Relaxed structures: BiSbSe3

In BiSbSe3, every Se atom was replaced by S or Te. Each began in the structure of BiSbSe3, and the atoms and the lattice relaxed within its symmetry.

BiSbSe3 (C2/m), unstable to distortion according to a learned potential, relaxed in r2SCAN+D3(BJ):
{"group": "C2/m", "cell": {"a": 14.803, "b": 4.009, "c": 9.649, "beta": 95.44}, "sites": [["Bi", "4i", 0.0113, 0, 0.7918], ["Sb", "4i", 0.2426, 0, 0.1904], ["Se", "4i", 0.0741, 0.5, 0.3607], ["Se", "4i", 0.1417, 0.5, 0.9962], ["Se", "4i", 0.1654, 0, 0.6533]]}

BiSbSe3 (C2/m), unstable to distortion according to a learned potential, relaxed in rVV10:
{"group": "C2/m", "cell": {"a": 15.076, "b": 4.105, "c": 9.488, "beta": 95.09}, "sites": [["Bi", "4i", 0.0155, 0, 0.7882], ["Sb", "4i", 0.2403, 0, 0.198], ["Se", "4i", 0.0738, 0.5, 0.3666], ["Se", "4i", 0.1407, 0.5, 0.9959], ["Se", "4i", 0.1686, 0, 0.6383]]}

BiSbS3 (C2/m), relaxed in r2SCAN+D3(BJ):
{"group": "C2/m", "cell": {"a": 14.397, "b": 3.857, "c": 9.369, "beta": 96.57}, "sites": [["Bi", "4i", 0.0066, 0, 0.7939], ["S", "4i", 0.073, 0.5, 0.3577], ["S", "4i", 0.1455, 0.5, 0.9943], ["S", "4i", 0.1595, 0, 0.6646], ["Sb", "4i", 0.2468, 0, 0.1901]]}

BiSbS3 (C2/m), relaxed in rVV10:
{"group": "C2/m", "cell": {"a": 14.673, "b": 3.937, "c": 9.134, "beta": 95.52}, "sites": [["Bi", "4i", 0.0135, 0, 0.7896], ["S", "4i", 0.0712, 0.5, 0.3609], ["S", "4i", 0.1454, 0.5, 0.9932], ["S", "4i", 0.1655, 0, 0.6474], ["Sb", "4i", 0.2428, 0, 0.199]]}

BiSbTe3 (C2/m), unstable to distortion according to a learned potential, relaxed in r2SCAN+D3(BJ):
{"group": "C2/m", "cell": {"a": 15.643, "b": 4.293, "c": 10.143, "beta": 95.12}, "sites": [["Bi", "4i", 0.0179, 0, 0.7898], ["Sb", "4i", 0.2371, 0, 0.1892], ["Te", "4i", 0.0748, 0.5, 0.3638], ["Te", "4i", 0.1385, 0.5, 0.9979], ["Te", "4i", 0.1725, 0, 0.6436]]}

BiSbTe3 (C2/m), unstable to distortion according to a learned potential, relaxed in rVV10:
{"group": "C2/m", "cell": {"a": 15.892, "b": 4.396, "c": 10.076, "beta": 95.2}, "sites": [["Bi", "4i", 0.0191, 0, 0.788], ["Sb", "4i", 0.2361, 0, 0.1943], ["Te", "4i", 0.0751, 0.5, 0.3701], ["Te", "4i", 0.1371, 0.5, 0.9975], ["Te", "4i", 0.1738, 0, 0.6341]]}

BiSbS3 (C2/m), held on the lattice of BiSbSe3, relaxed in r2SCAN+D3(BJ):
{"group": "C2/m", "cell": {"a": 14.799, "b": 4.009, "c": 9.649, "beta": 95.48}, "sites": [["Bi", "4i", 0.0157, 0, 0.8018], ["S", "4i", 0.0587, 0.5, 0.339], ["S", "4i", 0.1495, 0.5, 0.9971], ["S", "4i", 0.1668, 0, 0.6803], ["Sb", "4i", 0.2441, 0, 0.1819]]}

BiSbS3 (C2/m), held on the lattice of BiSbSe3, relaxed in rVV10:
{"group": "C2/m", "cell": {"a": 15.075, "b": 4.107, "c": 9.472, "beta": 95.15}, "sites": [["Bi", "4i", 0.0201, 0, 0.7961], ["S", "4i", 0.0594, 0.5, 0.3428], ["S", "4i", 0.149, 0.5, 0.9957], ["S", "4i", 0.1704, 0, 0.6651], ["Sb", "4i", 0.2424, 0, 0.1892]]}
